ScGaAs2 (P3m1)

ScGaAs2 was built from GaN (P63mc) by making a 2 + 2 superlattice of Ga and Sc (0001) planes, then replacing N by As.

Structure relaxed by PBEsol in the program VASP. Also run on that structure: the hybrid HSE06 (PySCF). Relaxed separately: the machine-learned potential PET-OMAD-S+D3(BJ).

Computing times, on virtual CPUs of a shared server
Method | k-points | One run
PBEsol (VASP) | 7×7×2 | not given
rSCAN (GPAW) | 7×7×2 | 11 min on 2 CPUs
HSE06 (PySCF) | 4×4×1 | not given
PET-OMAD-S+D3(BJ) | n/a | under 1 s on 1 CPU
One run is the wall time to compute the 8-atom cell from scratch, at fixed geometry with those k-points, plus any analysis of its bands, orbitals and charges, which differs between methods.

The HSE06 k-mesh misses a band edge, which was reached by a step of 0.22 eV along the PBEsol bands.

Property | Method and value
Band gap (eV) | PBEsol gives 0.75, HSE06 gives 1.39
Formation energy (eV/atom) | PBEsol gives −0.519, PET-OMAD-S+D3(BJ) gives −0.471
Volume per atom (Å³) | PBEsol gives 25.21, PET-OMAD-S+D3(BJ) gives 24.32
Harmonic-mean electron mass (m_e) | PBEsol gives 0.749

In PBEsol the gap is indirect; the valence edge is mainly As p; the conduction edge is mainly Sc d. Local-orbital PW91 in the program SIESTA disagrees on the harmonic-mean electron mass, giving 0.098 m_e.

At 0 K, PBEsol finds a vibration that is very soft or unstable.

data_ScGaAs2
_symmetry_space_group_name_H-M 'P3m1'
_symmetry_Int_Tables_number 156
_cell_length_a 4.097
_cell_length_b 4.097
_cell_length_c 13.873
_cell_angle_alpha 90
_cell_angle_beta 90
_cell_angle_gamma 120
loop_
_atom_site_label
_atom_site_fract_x
_atom_site_fract_y
_atom_site_fract_z
As1 0.3333 0.6667 0.4344
As2 0.3333 0.6667 0.9379
As3 0.6667 0.3333 0.1709
As4 0.6667 0.3333 0.7001
Sc1 0.3333 0.6667 0.2452
Ga1 0.3333 0.6667 0.7593
Sc2 0.6667 0.3333 0.5082
Ga2 0.6667 0.3333 0.994